TaAgPt3 (Cm)

This crystal was built from VAu4 (I4/m) by replacing Au by Ag, then replacing V by Ta, then replacing 75% of the Ag by Pt in an ordered pattern.

We optimised the atoms and lattice with plane-wave r2SCAN, keeping the symmetry. For comparison we relaxed it with PBEsol and the machine-learned potential SevenNet-0.

Computing times, on virtual CPUs of a shared AMD EPYC server
Method | k-points | One run
r2SCAN | 10×10×10 | 3.8 min on 1 CPU
PBEsol | 10×10×10 | 1.8 min on 1 CPU
SevenNet-0 | n/a | under 1 s on 1 CPU
One run is the wall time to compute the 5-atom cell from scratch, at fixed geometry with those k-points, plus any analysis of its bands, orbitals and charges, which differs between methods.

The density of states is a broadened average over interpolated bands, and can be 20% or more from the value at the Fermi level itself.

Property | r2SCAN | PBEsol | SevenNet-0
Formation energy (eV/atom) | −0.451 | −0.434 | −0.427
Volume per atom (Å³) | 15.88 | 15.58 | 16.27
Bulk modulus (GPa) | 229 | 245 | 210
Density of states within 0.4 eV of E_F (states/eV per atom) | 0.51 | 0.56 | n/a
Shear modulus (GPa) | 85 | 94 | 43
Debye temperature from elasticity (K) | 287 | 300 | 207

It has no band gap in r2SCAN, and the states at the Fermi level are mainly Pt d and Ta d.

At 0 K, PBEsol finds no imaginary vibration at the zone centre. Its r2SCAN energy of mixing from TaAg4 and TaPt4 in the I4/m structure is −108 meV/atom.

The crystal is monoclinic (Cm). Its primitive cell in fractional coordinates:
a, b, c = 4.949, 4.949, 4.878 Å; α, β, γ = 100.28°, 97.94°, 133.47°
Ta 0.0137 0.0043 0.018
Ag 0.1942 0.5973 0.7915
Pt 0.7957 0.3946 0.1904
Pt 0.5983 0.7912 0.3895
Pt 0.398 0.2125 0.6105